Relaxed structures: GeSiN2O

In GeSiN2O, one N atom in 16 (next to 1 Ge and 2 Si) was replaced by P or S. All runs used one cell of 40 atoms, in which the atoms and the lattice relaxed.

GeSiN2O (Pmm2), relaxed in HSE06:
{"group": "Pmm2", "cell": {"a": 2.978, "b": 9.048, "c": 4.8}, "sites": [["Ge", "2h", 0.5, 0.1824, 0.7461], ["N", "2g", 0, 0.2223, 0.9459], ["N", "2h", 0.5, 0.2914, 0.4219], ["O", "1b", 0, 0.5, 0.1542], ["O", "1c", 0.5, 0, 0.6257], ["Si", "2g", 0, 0.3273, 0.2466]]}

GeSiN2O (Pmm2), relaxed in PBEsol:
{"group": "Pmm2", "cell": {"a": 2.984, "b": 9.05, "c": 4.785}, "sites": [["Ge", "2h", 0.5, 0.1808, 0.7473], ["N", "2g", 0, 0.2174, 0.9521], ["N", "2h", 0.5, 0.2953, 0.4269], ["O", "1b", 0, 0.5, 0.1427], ["O", "1c", 0.5, 0, 0.6097], ["Si", "2g", 0, 0.3282, 0.2481]]}

GeSiN2O (Pmm2), relaxed in r2SCAN:
{"group": "Pmm2", "cell": {"a": 2.977, "b": 9.029, "c": 4.777}, "sites": [["Ge", "2h", 0.5, 0.1813, 0.7468], ["N", "2g", 0, 0.2185, 0.9505], ["N", "2h", 0.5, 0.2947, 0.4255], ["O", "1b", 0, 0.5, 0.1453], ["O", "1c", 0.5, 0, 0.6152], ["Si", "2g", 0, 0.3281, 0.2474]]}

GeSiN2O (Pmm2), relaxed in r2SCAN+D3(BJ)-ATM:
{"group": "Pmm2", "cell": {"a": 2.973, "b": 9.001, "c": 4.748}, "sites": [["Ge", "2h", 0.5, 0.1806, 0.7473], ["N", "2g", 0, 0.216, 0.9534], ["N", "2h", 0.5, 0.297, 0.428], ["O", "1b", 0, 0.5, 0.1388], ["O", "1c", 0.5, 0, 0.609], ["Si", "2g", 0, 0.3287, 0.2479]]}

GeSiN2O (Pmm2), relaxed in r2SCANh:
{"group": "Pmm2", "cell": {"a": 2.971, "b": 9.015, "c": 4.775}, "sites": [["Ge", "2h", 0.5, 0.1817, 0.7465], ["N", "2g", 0, 0.2197, 0.9487], ["N", "2h", 0.5, 0.2936, 0.4244], ["O", "1b", 0, 0.5, 0.1481], ["O", "1c", 0.5, 0, 0.6196], ["Si", "2g", 0, 0.3278, 0.2471]]}

P substituting for N (next to 1 Ge and 2 Si) in GeSiN2O (Pmm2), 1 in 16, relaxed in r2SCANh:
40
Lattice="-6.013 -0.0531 -4.7992 6.013 -0.0531 -4.7992 0 -9.017 -0.1006" pbc="T T T"
O -0.179 -4.63 -9.113
Si -0.028 -6.187 -8.66
Si -0.163 -3.149 -8.413
N 1.503 -6.457 -7.853
N -1.507 -6.524 -7.803
N -1.561 -2.797 -7.44
P 1.503 -3.376 -7.047
O 1.503 -9.007 -6.685
O -1.464 -0.091 -6.627
Ge -1.492 -7.437 -6.215
Ge 1.503 -7.314 -6.222
Ge -4.51 -1.731 -5.896
Ge -1.483 -1.693 -5.936
Ge 4.489 -1.693 -5.936
Ge 1.503 -1.54 -5.788
N -3.006 -7.088 -5.287
N -0.005 -6.934 -5.298
N 3.011 -6.934 -5.298
N -2.985 -1.989 -4.936
N -0.032 -1.848 -4.837
N 3.039 -1.848 -4.837
O -2.827 -4.577 -4.314
O 0.032 -4.479 -4.089
O 2.974 -4.479 -4.089
Si -2.978 -6.134 -3.86
Si 0.003 -6.077 -3.796
Si 3.004 -6.077 -3.796
Si -2.843 -3.096 -3.613
Si 0.032 -2.96 -3.506
Si 2.974 -2.96 -3.506
N -1.499 -6.471 -3.004
N 1.503 -6.476 -2.994
N -1.446 -2.744 -2.64
N 1.503 -2.705 -2.633
O 1.503 -0.078 -1.802
O -1.542 -0.038 -1.828
Ge -1.515 -7.384 -1.416
Ge 1.503 -7.422 -1.42
N -0.001 -7.035 -0.488
N -0.021 -1.936 -0.137

S substituting for N (next to 1 Ge and 2 Si) in GeSiN2O (Pmm2), 1 in 16, spin-polarized, relaxed in HSE06:
40
Lattice="-5.985 -0.0312 -4.8471 5.985 -0.0312 -4.8471 0 -9.1015 -0.0593" pbc="T T T"
O -0.149 -4.654 -9.143
Si -0.028 -6.224 -8.73
Si -0.136 -3.137 -8.547
N -1.498 -6.608 -7.873
N 1.496 -6.51 -7.926
N -1.517 -2.808 -7.545
S 1.496 -2.995 -7.252
O -1.446 -0.083 -6.659
O 1.496 -9.055 -6.58
Ge -1.483 -7.494 -6.263
Ge 1.496 -7.315 -6.286
Ge -4.489 -1.744 -5.985
Ge -1.416 -1.721 -6.037
Ge 4.409 -1.721 -6.037
N -2.99 -7.115 -5.336
N -0.012 -6.946 -5.35
N 3.004 -6.946 -5.35
N -2.95 -2.052 -5.063
Ge 1.496 -0.863 -4.98
N -0.005 -1.965 -4.921
N 2.998 -1.965 -4.921
O -2.844 -4.623 -4.296
O 0.03 -4.556 -4.079
O 2.962 -4.556 -4.079
Si -2.965 -6.193 -3.883
Si 0.001 -6.156 -3.815
Si 2.992 -6.156 -3.815
Si -2.856 -3.106 -3.7
Si 0.014 -3.023 -3.555
Si 2.978 -3.023 -3.555
N -1.495 -6.576 -3.026
N 1.496 -6.582 -3.014
N -1.476 -2.777 -2.698
N 1.496 -2.699 -2.705
O -1.547 -0.052 -1.812
O 1.496 -0.085 -1.791
Ge -1.51 -7.463 -1.416
Ge 1.496 -7.495 -1.414
N -0.003 -7.084 -0.489
N -0.042 -2.021 -0.216

S substituting for N (next to 1 Ge and 2 Si) in GeSiN2O (Pmm2), 1 in 16, spin-polarized, relaxed in PBEsol:
40
Lattice="-5.9941 -0.0276 -4.8344 5.9941 -0.0276 -4.8344 0 -9.1129 -0.0523" pbc="T T T"
O -0.141 -4.649 -9.158
Si -0.027 -6.213 -8.685
Si -0.127 -3.133 -8.523
N 1.499 -6.477 -7.87
N -1.499 -6.569 -7.811
N -1.519 -2.83 -7.518
S 1.499 -2.993 -7.206
O -1.452 -0.083 -6.719
O 1.499 -9.081 -6.597
Ge 1.499 -7.34 -6.252
Ge -1.486 -7.517 -6.226
Ge -4.496 -1.73 -5.975
Ge -1.419 -1.709 -6.027
Ge 4.416 -1.709 -6.027
N -2.994 -7.166 -5.274
N -0.01 -7.002 -5.29
N 3.007 -7.002 -5.29
N -2.956 -2.017 -5.036
Ge 1.499 -0.83 -4.951
N -0.002 -1.95 -4.909
N 2.999 -1.95 -4.909
O -2.856 -4.622 -4.323
O 0.03 -4.556 -4.121
O 2.967 -4.556 -4.121
Si -2.97 -6.185 -3.85
Si 0 -6.152 -3.781
Si 2.997 -6.152 -3.781
Si -2.87 -3.106 -3.688
Si 0.013 -3.028 -3.553
Si 2.984 -3.028 -3.553
N -1.499 -6.541 -2.976
N 1.499 -6.546 -2.962
N -1.478 -2.803 -2.683
N 1.499 -2.721 -2.694
O -1.545 -0.055 -1.884
O 1.499 -0.086 -1.868
Ge -1.512 -7.489 -1.392
Ge 1.499 -7.518 -1.389
N -0.003 -7.138 -0.44
N -0.041 -1.99 -0.202

S substituting for N (next to 1 Ge and 2 Si) in GeSiN2O (Pmm2), 1 in 16, spin-polarized, relaxed in r2SCAN:
40
Lattice="-5.9831 -0.031 -4.8332 5.9831 -0.031 -4.8332 0 -9.0887 -0.0588" pbc="T T T"
O -0.147 -4.643 -9.145
Si -0.028 -6.209 -8.707
Si -0.134 -3.136 -8.513
N 1.496 -6.484 -7.901
N -1.497 -6.576 -7.843
N -1.517 -2.827 -7.507
S 1.496 -3.018 -7.212
O -1.446 -0.089 -6.682
O 1.496 -9.05 -6.581
Ge 1.496 -7.31 -6.272
Ge -1.482 -7.492 -6.248
Ge -4.487 -1.737 -5.96
Ge -1.415 -1.713 -6.013
Ge 4.407 -1.713 -6.013
N -2.988 -7.129 -5.309
N -0.011 -6.955 -5.326
N 3.003 -6.955 -5.326
N -2.949 -2.024 -5.026
Ge 1.496 -0.837 -4.953
N -0.005 -1.943 -4.89
N 2.996 -1.943 -4.89
O -2.844 -4.612 -4.312
O 0.03 -4.543 -4.1
O 2.961 -4.543 -4.1
Si -2.964 -6.178 -3.874
Si 0.001 -6.14 -3.804
Si 2.991 -6.14 -3.804
Si -2.857 -3.105 -3.68
Si 0.015 -3.021 -3.539
Si 2.976 -3.021 -3.539
N 1.496 -6.551 -2.995
N -1.494 -6.545 -3.009
N -1.474 -2.796 -2.674
N 1.496 -2.719 -2.679
O -1.546 -0.058 -1.848
O 1.496 -0.091 -1.825
Ge -1.51 -7.461 -1.415
Ge 1.496 -7.493 -1.411
N -0.004 -7.098 -0.476
N -0.042 -1.993 -0.193

S substituting for N (next to 1 Ge and 2 Si) in GeSiN2O (Pmm2), 1 in 16, spin-polarized, relaxed in r2SCAN+D3(BJ)-ATM:
40
Lattice="-5.9738 -0.0298 -4.8075 5.9738 -0.0298 -4.8075 0 -9.0617 -0.0564" pbc="T T T"
O -0.146 -4.623 -9.118
Si -0.028 -6.183 -8.661
Si -0.133 -3.126 -8.46
N 1.493 -6.448 -7.856
N -1.495 -6.538 -7.793
N -1.516 -2.833 -7.454
S 1.493 -3.031 -7.153
O -1.446 -0.091 -6.671
O 1.493 -9.032 -6.563
Ge -1.48 -7.475 -6.215
Ge 1.493 -7.295 -6.242
Ge -1.414 -1.703 -5.975
Ge 4.401 -1.703 -5.975
Ge -4.48 -1.726 -5.92
N -2.983 -7.123 -5.272
N -0.01 -6.951 -5.291
N 2.997 -6.951 -5.291
N -2.945 -1.998 -4.982
N -0.006 -1.92 -4.851
N 2.993 -1.92 -4.851
Ge 1.493 -0.821 -4.923
O -2.841 -4.593 -4.311
O 0.03 -4.524 -4.104
O 2.957 -4.524 -4.104
Si -2.959 -6.153 -3.854
Si 0.001 -6.115 -3.784
Si 2.986 -6.115 -3.784
Si -2.854 -3.097 -3.653
Si 0.016 -3.014 -3.515
Si 2.971 -3.014 -3.515
N -1.492 -6.508 -2.986
N 1.493 -6.514 -2.97
N 1.493 -2.728 -2.651
N -1.471 -2.803 -2.646
O -1.541 -0.061 -1.864
O 1.493 -0.094 -1.838
Ge 1.493 -7.476 -1.402
Ge -1.507 -7.445 -1.407
N -0.004 -7.093 -0.464
N -0.041 -1.968 -0.174

S substituting for N (next to 1 Ge and 2 Si) in GeSiN2O (Pmm2), 1 in 16, spin-polarized, relaxed in r2SCANh:
40
Lattice="-5.9699 -0.031 -4.8276 5.9699 -0.031 -4.8276 0 -9.0728 -0.0589" pbc="T T T"
O -0.148 -4.637 -9.124
Si -0.028 -6.201 -8.7
Si -0.135 -3.13 -8.504
N 1.492 -6.481 -7.896
N -1.494 -6.574 -7.839
N -1.514 -2.814 -7.501
S 1.492 -3.008 -7.206
O -1.442 -0.087 -6.655
O 1.492 -9.03 -6.561
Ge 1.492 -7.295 -6.266
Ge -1.479 -7.475 -6.243
Ge -4.477 -1.736 -5.954
Ge -1.412 -1.712 -6.006
Ge 4.397 -1.712 -6.006
N -2.982 -7.107 -5.311
N -0.012 -6.934 -5.328
N 2.997 -6.934 -5.328
N -2.943 -2.029 -5.026
Ge 1.492 -0.845 -4.95
N -0.005 -1.943 -4.888
N 2.99 -1.943 -4.888
O -2.837 -4.606 -4.297
O 0.03 -4.537 -4.085
O 2.955 -4.537 -4.085
Si -2.957 -6.17 -3.872
Si 0.001 -6.132 -3.803
Si 2.984 -6.132 -3.803
Si -2.849 -3.098 -3.677
Si 0.015 -3.015 -3.535
Si 2.97 -3.015 -3.535
N -1.491 -6.543 -3.012
N 1.492 -6.549 -2.998
N -1.471 -2.783 -2.674
N 1.492 -2.708 -2.678
O -1.543 -0.056 -1.827
O 1.492 -0.09 -1.804
Ge 1.492 -7.478 -1.412
Ge -1.506 -7.444 -1.415
N -0.003 -7.076 -0.484
N -0.042 -1.998 -0.199
